Computed properties of Zn2Cd2SSe2Te (P1)

This crystal was built from Zn4SSe2Te (I-4; itself made from ZnSe by substitution) by replacing 50% of the Zn by Cd in an ordered pattern.

PBEsol: plane-wave DFT (our DFT code), gave the structure
HSE06: hybrid DFT (VASP), at the PBEsol geometry
PET-OMat-S: machine-learned potential, relaxed for itself

Computing times, on virtual CPUs of a shared AMD EPYC server
Method | k-points | One run
PBEsol (our DFT code) | 6×6×6 | 2.5 min on 1 CPU
r2SCAN (our DFT code) | 6×6×6 | 2.6 min on 1 CPU
HSE06 (VASP) | 3×3×3 | not given
TPSSh (VASP) | 3×3×3 | not given
PET-OMat-S | n/a | under 1 s on 1 CPU
One run is the wall time to compute the 8-atom cell from scratch, at fixed geometry with those k-points, plus any analysis of its bands, orbitals and charges, which differs between methods.

Spin-orbit coupling is left out of the properties listed below, though the crystal holds Te. The formation energy's elemental references include the S8 molecule.

Property | Method and value
Band gap (eV) | PBEsol gives 0.80, HSE06 gives 1.91
Formation energy (eV/atom) | PBEsol gives −0.569, PET-OMat-S gives −0.611
Volume per atom (Å³) | PBEsol gives 25.52, PET-OMat-S gives 27.07
Bulk modulus (GPa) | PBEsol gives 57, PET-OMat-S gives 48
Harmonic-mean electron mass (m_e) | PBEsol gives 0.080
Harmonic-mean hole mass (m_e) | PBEsol gives 0.19

In PBEsol the gap is direct; the valence edge is mainly Se p and Te p.

At 0 K, PBEsol finds no imaginary vibration at the zone centre. Its PBEsol energy of mixing from Zn4SSe2Te and Cd4SSe2Te in the I-4 structure is +3 meV/atom.

The crystal is triclinic (P1). Its primitive cell in POSCAR format:
Zn2Cd2SSe2Te
1.0
-2.9343 2.9724 5.8219
2.9905 -2.9408 5.8342
2.9342 2.9407 -5.806
S Cd Zn Se Te
1 2 2 2 1
Direct
0.9987 0.0264 0.025
0.65 0.6303 0.5176
0.3743 0.8868 0.0241
0.1145 0.1385 0.4846
0.8654 0.3463 0.9799
0.7766 0.2497 0.5261
0.4986 0.4726 0.9713
0.2217 0.7495 0.4714